Crystal record: AgAu2PSe4 (I-42m)

AgAu2PSe4 was derived from AgCu2PSe4 (I-42m) by replacing Cu by Au.

How was it computed?
Structure relaxed by r2SCAN in the program VASP. Relaxed separately: the hybrid HSE06 (VASP) and PBEsol (Quantum ESPRESSO).

Computing times, on virtual CPUs of a shared Intel Xeon server
Method | k-points | One run
r2SCAN (VASP) | 7×7×7 | not given
r2SCAN (GPAW) | 7×7×7 | 3.6 min on 8 CPUs
PBEsol (Quantum ESPRESSO) | 7×7×7 | not given
MS2 (GPAW) | 7×7×7 | 4.6 min on 8 CPUs
SCAN0 (VASP) | 3×3×3 | not given
HSE06 (VASP) | 3×3×3 | not given
One run is the wall time to compute the 8-atom cell from scratch, at fixed geometry with those k-points, plus any analysis of its bands, orbitals and charges, which differs between methods. Semilocal runs correct the energies, forces and stresses of SCAN0 (VASP) and HSE06 (VASP) for a coarse k-mesh, and a single run's time leaves them out.

A machine-learned potential finds that this structure, once disturbed, distorts and gains at least 65 meV per atom. The formation energy's elemental references include orthorhombic P. The HSE06 k-mesh is coarse, which can put its gap about 0.1 eV off.

Where are the atoms?
The crystal is tetragonal (I-42m). Its primitive cell in extended XYZ format, in Å:
8
Lattice="-2.9818 2.9818 5.552 2.9818 -2.9818 5.552 2.9818 2.9818 -5.552" pbc="T T T"
P 0 0 5.552
Au 2.982 0 2.776
Au 0 2.982 2.776
Se 1.313 -1.313 4.258
Se 1.669 1.669 1.294
Se -1.313 1.313 4.258
Se 1.313 1.313 6.846
Ag 0 0 0

What does the calculation predict?
Property | r2SCAN | HSE06 | PBEsol
Band gap (eV) | 0.00 | 0.42 | 0.00
Formation energy (eV/atom) | −0.006 | −0.050 | 0.047
Volume per atom (Å³) | 24.68 | 24.77 | 24.05
Harmonic-mean electron mass (m_e) | n/a | 0.053 | n/a
Harmonic-mean hole mass (m_e) | n/a | 0.13 | n/a

It has no band gap in r2SCAN. SCAN0 typically makes a semiconductor's gap 0.7 eV too wide. The hybrid SCAN0 in the program VASP disagrees on the band gap, giving 1.18 eV.

What is known of its stability?
At 0 K, the machine-learned potential PET-MAD-S 1.6+D3(BJ) finds it unstable, with imaginary vibration at the zone centre (down to 34i cm⁻¹).